Relaxed structures: GaP

Films of GaP with (110) faces were cut to different thicknesses. Each has the bulk's composition, and bare surfaces. The in-plane lattice was held at the bulk's, and all atoms relaxed.

GaP (F-43m), relaxed in revPBE (GPAW):
{"group": "F-43m", "cell": {"a": 5.576}, "sites": [["Ga", "4a", 0, 0, 0], ["P", "4c", 0.25, 0.25, 0.25]]}

The (110) surface of GaP (F-43m), 5.8 Å film, relaxed in revPBE (GPAW):
6
Lattice="5.5761 0 0 0 3.9429 0 0 0 16.8937" pbc="T T F"
P 4.192 0 6.267
Ga 2.992 1.971 6.826
Ga 5.34 0 8.447
P 1.202 1.971 8.447
Ga 2.992 1.971 10.068
P 4.192 0 10.627

The (110) surface of GaP (F-43m), 9.7 Å film, relaxed in r2SCAN (our DFT code):
10
Lattice="5.4517 0 0 0 3.855 0 0 0 20.7873" pbc="T T F"
P 4.134 0 6.347
Ga 3.002 1.927 6.95
Ga 5.332 0 8.4
P 1.246 1.927 8.468
P 4.013 0 10.394
Ga 2.631 1.927 10.394
P 1.246 1.927 12.32
Ga 5.332 0 12.387
Ga 3.002 1.927 13.838
P 4.134 0 14.44

The (110) surface of GaP (F-43m), 9.7 Å film, relaxed in revPBE (GPAW):
10
Lattice="5.5761 0 0 0 3.9429 0 0 0 20.7873" pbc="T T F"
P 4.235 0 6.246
Ga 3.076 1.971 6.877
Ga 5.446 0 8.351
P 1.272 1.971 8.427
P 4.103 0 10.394
Ga 2.689 1.971 10.394
Ga 5.446 0 12.437
P 1.272 1.971 12.361
Ga 3.076 1.971 13.91
P 4.235 0 14.541

The (110) surface of GaP (F-43m), 13.6 Å film, relaxed in r2SCAN (our DFT code):
14
Lattice="5.4517 0 0 0 3.855 0 0 0 24.681" pbc="T T F"
P 4.158 0 6.365
Ga 3.029 1.927 6.973
Ga 5.366 0 8.41
P 1.277 1.927 8.497
P 4.032 0 10.395
Ga 2.66 1.927 10.432
Ga 5.373 0 12.34
P 1.286 1.927 12.34
Ga 2.66 1.927 14.249
P 4.032 0 14.286
P 1.277 1.927 16.184
Ga 5.366 0 16.271
Ga 3.029 1.927 17.708
P 4.158 0 18.316

The (110) surface of GaP (F-43m), 13.6 Å film, relaxed in PBE (VASP):
14
Lattice="5.5037 0 0 0 3.8917 0 0 0 24.681" pbc="T T F"
P 4.204 0 6.293
Ga 3.06 1.946 6.918
Ga 5.413 0 8.366
P 1.288 1.946 8.458
P 4.07 0 10.373
Ga 2.685 1.946 10.412
Ga 5.422 0 12.34
P 1.297 1.946 12.34
P 4.07 0 14.308
Ga 2.685 1.946 14.269
P 1.288 1.946 16.223
Ga 5.413 0 16.315
Ga 3.06 1.946 17.763
P 4.204 0 18.388

The (110) surface of GaP (F-43m), 13.6 Å film, relaxed in revPBE (GPAW):
14
Lattice="5.5761 0 0 0 3.9429 0 0 0 24.681" pbc="T T F"
P 4.26 0 6.217
Ga 3.103 1.971 6.856
Ga 5.482 0 8.313
P 1.304 1.971 8.412
P 4.123 0 10.348
Ga 2.72 1.971 10.388
Ga 5.494 0 12.34
P 1.314 1.971 12.34
P 4.123 0 14.333
Ga 2.72 1.971 14.293
P 1.304 1.971 16.269
Ga 5.482 0 16.368
Ga 3.103 1.971 17.825
P 4.26 0 18.464

The (110) surface of GaP (F-43m), 17.5 Å film, relaxed in r2SCAN (our DFT code):
18
Lattice="5.4517 0 0 0 3.855 0 0 0 28.5747" pbc="T T F"
P 4.173 0 6.384
Ga 3.044 1.927 6.994
Ga 5.381 0 8.428
P 1.292 1.927 8.518
P 4.046 0 10.412
Ga 2.675 1.927 10.455
Ga 5.393 0 12.351
P 1.305 1.927 12.368
P 4.037 0 14.287
Ga 2.675 1.927 14.287
Ga 5.393 0 16.224
P 1.305 1.927 16.207
Ga 2.675 1.927 18.12
P 4.046 0 18.163
Ga 5.381 0 20.147
P 1.292 1.927 20.057
Ga 3.044 1.927 21.581
P 4.173 0 22.191

The (110) surface of GaP (F-43m), 17.5 Å film, relaxed in PBE (VASP):
18
Lattice="5.5037 0 0 0 3.8917 0 0 0 28.5747" pbc="T T F"
P 4.219 0 6.291
Ga 3.076 1.946 6.919
Ga 5.429 0 8.363
P 1.304 1.946 8.458
P 4.085 0 10.369
Ga 2.699 1.946 10.415
Ga 5.442 0 12.33
P 1.316 1.946 12.348
P 4.075 0 14.287
Ga 2.699 1.946 14.287
Ga 5.442 0 16.245
P 1.316 1.946 16.227
P 4.085 0 18.205
Ga 2.699 1.946 18.159
P 1.304 1.946 20.116
Ga 5.429 0 20.212
Ga 3.076 1.946 21.656
P 4.219 0 22.283

The (110) surface of GaP (F-43m), 17.5 Å film, relaxed in revPBE (GPAW):
18
Lattice="5.5761 0 0 0 3.9429 0 0 0 28.5747" pbc="T T F"
P 4.275 0 6.191
Ga 3.118 1.971 6.832
Ga 5.498 0 8.286
P 1.32 1.971 8.389
P 4.138 0 10.319
Ga 2.735 1.971 10.367
Ga 5.515 0 12.304
P 1.334 1.971 12.324
P 4.129 0 14.287
Ga 2.736 1.971 14.287
Ga 5.515 0 16.27
P 1.334 1.971 16.251
Ga 2.735 1.971 18.207
P 4.138 0 18.256
P 1.32 1.971 20.186
Ga 5.498 0 20.289
Ga 3.118 1.971 21.743
P 4.275 0 22.384
